Relaxed structures: BiSb5Te6

The amount of Ge in BiSb5Te6 was varied, by putting it in place of one Sb atom (site 5 of 5) in cells of 36 and 12 atoms. In each cell the atoms and the lattice relaxed.

Ge substituting for Sb (site 5 of 5) in BiSb5Te6 (P3m1), 6.67% Ge, spin-polarized, relaxed in PBE+D3(BJ) (Quantum ESPRESSO):
{"group": "P31m", "cell": {"a": 7.425, "c": 23.438}, "sites": [["Bi", "3c", 0, 0.6666, 0.8737], ["Ge", "1a", 0, 0, 0.4689], ["Sb", "1a", 0, 0, 0.7013], ["Sb", "2b", "1/3", "2/3", 0.4662], ["Sb", "2b", "1/3", "2/3", 0.7025], ["Sb", "3c", 0, 0.322, 0.5292], ["Sb", "3c", 0, 0.3346, 0.2957], ["Sb", "3c", 0, 0.667, 0.1294], ["Te", "1a", 0, 0, 0.2129], ["Te", "1a", 0, 0, 0.951], ["Te", "2b", "1/3", "2/3", 0.2125], ["Te", "2b", "1/3", "2/3", 0.9509], ["Te", "3c", 0, 0.3322, 0.7856], ["Te", "3c", 0, 0.3341, 0.0558], ["Te", "3c", 0, 0.6635, 0.6287], ["Te", "3c", 0, 0.6695, 0.3693]]}

Ge substituting for Sb (site 5 of 5) in BiSb5Te6 (P3m1), 20% Ge, spin-polarized, relaxed in PBE+D3(BJ) (Quantum ESPRESSO):
12
Lattice="-2.1248 3.6803 0 -2.1248 -3.6803 0 0 0 23.517" pbc="T T T"
Te -2.125 -1.227 1.177
Bi 0 0 3.007
Te -2.125 1.227 5.08
Sb -2.125 -1.227 7.074
Te 0 0 8.807
Sb -2.125 1.227 11.214
Ge -2.125 -1.227 12.438
Te 0 0 14.753
Sb -2.125 1.227 16.482
Te -2.125 -1.227 18.469
Sb 0 0 20.428
Te -2.125 1.227 22.173
